AlGa3C2O2 (Fmm2)

This crystal was modelled from Al2CO (P-4m2) by replacing 75% of the Al by Ga in an ordered pattern.

Structure relaxed by HSE06 in our DFT code. Also run on that structure: RPA@r2SCAN (VASP). Relaxed separately: r2SCAN (our DFT code).

Computing times, on virtual CPUs of a shared AMD EPYC server
Method | k-points | One run
HSE06 (our DFT code) | 6×6×6 | 67 s on 2 CPUs
r2SCAN (our DFT code) | 6×6×6 | 38 s on 1 CPU
MS2 (GPAW) | 6×6×6 | not given
SCAN+rVV10 (VASP) | 6×6×6 | not given
HISS (our DFT code) | 4×4×4 | 58 s on 1 CPU
RPA@r2SCAN (VASP) | n/a | not given
One run is the wall time to compute the 8-atom cell from scratch, at fixed geometry with those k-points, plus any analysis of its bands, orbitals and charges, which differs between methods. Semilocal runs correct the energies, forces and stresses of HISS (our DFT code) for a coarse k-mesh, and a single run's time leaves them out. The RPA's time for a cell covers about twenty starts of its program, on the primitive cell and several k-meshes, which count as one run.

The formation energy's elemental references include diamond-cubic C. The RPA's numerical error is about 5 meV per atom in a crystal with a clear gap and 15 in one without, or at times three times that, so it doesn't resolve smaller differences.

Property | Method and value
Band gap (eV) | HSE06 gives 1.80, r2SCAN gives 1.24
Formation energy (eV/atom) | HSE06 gives −0.814, r2SCAN gives −0.914, RPA@r2SCAN gives −0.952
Volume per atom (Å³) | HSE06 gives 11.89, r2SCAN gives 11.88
Harmonic-mean electron mass (m_e) | r2SCAN gives 0.231

In HSE06 the gap is indirect. The hybrid HISS in our DFT code disagrees on the band gap, giving 2.40 eV.

At 0 K, HSE06 finds no imaginary vibration at the zone centre. Its HSE06 energy of mixing from Al2CO and Ga2CO in the P-4m2 structure is −10 meV/atom. In RPA@r2SCAN (VASP), at the HSE06 geometry, this crystal's energy of mixing from Al2CO and Ga2CO in the P-4m2 structure is −7.1 meV/atom.

The crystal is orthorhombic (Fmm2). Its primitive cell in extended XYZ format, in Å:
8
Lattice="-3.3322 3.3241 0 -3.3322 -3.3241 0 3.3322 0 4.2932" pbc="T T T"
C -3.29 0 4.282
C -0.043 0 4.282
O -1.666 -1.586 2.189
O -1.666 1.586 2.189
Ga -3.332 -1.662 0.979
Ga -3.332 1.662 0.979
Ga 1.666 0 3.355
Al -1.666 0 3.209

Al has 2 C at 1.95 and 2 O at 1.89 Å; Ga has 2 C at 1.94 and 2 O at 2.06 to 2.09 Å.